Crystal record: SrLaAuSi3 (Amm2)

SrLaAuSi3 was modelled from BaLaAuSi3 (Amm2; itself made from BaSi2 by substitution) by replacing Ba by Sr.

VASP relaxed the cell in r2SCAN, with PBE PAW potentials (Si, Sr_sv, La, Au), a 520 eV cutoff, Gaussian smearing of 0.1 eV. That geometry also served for PBE (Quantum ESPRESSO). A copy was also relaxed with LDA (VASP) and the machine-learned potential PET-MAD-S 1.6.

Computing times, on virtual CPUs of a shared server
Method | k-points | One run
r2SCAN (VASP) | 7×4×4 | not given
r2SCAN (GPAW) | 7×4×4 | 22 min on 8 CPUs
LDA (VASP) | 7×4×4 | not given
PBE (Quantum ESPRESSO) | 7×4×4 | not given
rSCAN (GPAW) | 7×4×4 | 9.8 min on 6 CPUs
PET-MAD-S 1.6 | n/a | under 1 s on 1 CPU
One run is the wall time to compute the 12-atom cell from scratch, at fixed geometry with those k-points, plus any analysis of its bands, orbitals and charges, which differs between methods.

The density of states is a broadened average over interpolated bands, and can be 20% or more from the value at the Fermi level itself.

Method | Formation energy (eV/atom) | Volume per atom (Å³) | Bulk modulus (GPa) | Density of states within 0.4 eV of E_F (states/eV per atom)
r2SCAN | −0.728 | 23.07 | n/a | 0.37
LDA | −0.712 | 21.91 | n/a | 0.45
PET-MAD-S 1.6 | −0.730 | 22.98 | 70 | n/a
PBE | n/a | n/a | n/a | 0.43

It has no band gap in r2SCAN. With 10×5×5 k-points in place of 7×4×4, r2SCAN gives a density of states within 0.4 eV of E_F of 0.41 states/eV per atom.

At 0 K, PET-MAD-S 1.6 finds no imaginary vibration in a supercell of 24 atoms.

data_SrLaAuSi3
_symmetry_space_group_name_H-M 'Amm2'
_symmetry_Int_Tables_number 38
_cell_length_a 4.264
_cell_length_b 9.021
_cell_length_c 14.393
_cell_angle_alpha 90
_cell_angle_beta 90
_cell_angle_gamma 90
loop_
_atom_site_label
_atom_site_fract_x
_atom_site_fract_y
_atom_site_fract_z
Si1 0 0 0.8278
Si2 0.5 0 0.0808
Si3 0.5 0 0.4223
Si4 0 0 0.3437
Si5 0 0 0.6598
Si6 0.5 0 0.5837
Sr1 0.5 0.247 0.2497
La1 0 0.25 0.0002
Au1 0.5 0 0.9107
Au2 0 0 0.1713